Relaxed structures: K2Sn2AsSb

A uniaxial stress strained K2Sn2AsSb along [1-100]. Positive strain is tensile. Indices refer to the conventional cell of the ordered crystal (P3m1). The atoms and the rest of the lattice relaxed, so that the only stress is the imposed one.

K2Sn2AsSb (P3m1), -2% uniaxial strain along [1-100], relaxed in PBE (VASP):
{"group": "Cm", "cell": {"a": 7.351, "b": 4.352, "c": 13.129, "beta": 90.08}, "sites": [["As", "2a", 0.1698, 0.5, 0.1733], ["K", "2a", 0.1679, 0.5, 0.4812], ["K", "2a", 0.3327, 0, 0], ["Sb", "2a", 0.3303, 0, 0.6752], ["Sn", "2a", 0.0048, 0, 0.2718], ["Sn", "2a", 0.4946, 0.5, 0.7886]]}

K2Sn2AsSb (P3m1), -1% uniaxial strain along [1-100], relaxed in PBE (VASP):
{"group": "Cm", "cell": {"a": 7.426, "b": 4.342, "c": 13.091, "beta": 90.03}, "sites": [["As", "2a", 0.1681, 0.5, 0.1733], ["K", "2a", 0.1673, 0.5, 0.4812], ["K", "2a", 0.333, 0, 0.0002], ["Sb", "2a", 0.3319, 0, 0.6752], ["Sn", "2a", 0.0022, 0, 0.2718], ["Sn", "2a", 0.4974, 0.5, 0.7885]]}

K2Sn2AsSb (P3m1), +1% uniaxial strain along [1-100], relaxed in PBE (VASP):
{"group": "Cm", "cell": {"a": 7.576, "b": 4.32, "c": 13.011, "beta": 90.04}, "sites": [["As", "2a", 0.335, 0, 0.1735], ["K", "2a", 0.1665, 0.5, 0.0005], ["K", "2a", 0.3338, 0, 0.4811], ["Sb", "2a", 0.165, 0.5, 0.6751], ["Sn", "2a", 0.0024, 0, 0.2717], ["Sn", "2a", 0.4973, 0.5, 0.7883]]}

K2Sn2AsSb (P3m1), +2% uniaxial strain along [1-100], relaxed in PBE (VASP):
{"group": "Cm", "cell": {"a": 7.651, "b": 4.312, "c": 12.966, "beta": 90.08}, "sites": [["As", "2a", 0.3362, 0, 0.1735], ["K", "2a", 0.1663, 0.5, 0.0007], ["K", "2a", 0.3342, 0, 0.481], ["Sb", "2a", 0.1639, 0.5, 0.6751], ["Sn", "2a", 0.0041, 0, 0.2717], ["Sn", "2a", 0.4953, 0.5, 0.7882]]}

K2Sn2AsSb (P3m1), +2% uniaxial strain along [1-100], other dimensions held, relaxed in PBE (VASP):
{"group": "Cm", "cell": {"a": 7.651, "b": 4.331, "c": 13.052, "beta": 90.0}, "sites": [["As", "2a", 0.3359, 0, 0.8263], ["K", "2a", 0.1664, 0.5, 0.9991], ["K", "2a", 0.3342, 0, 0.5187], ["Sb", "2a", 0.1643, 0.5, 0.3247], ["Sn", "2a", 0.0034, 0, 0.7288], ["Sn", "2a", 0.4958, 0.5, 0.2123]]}
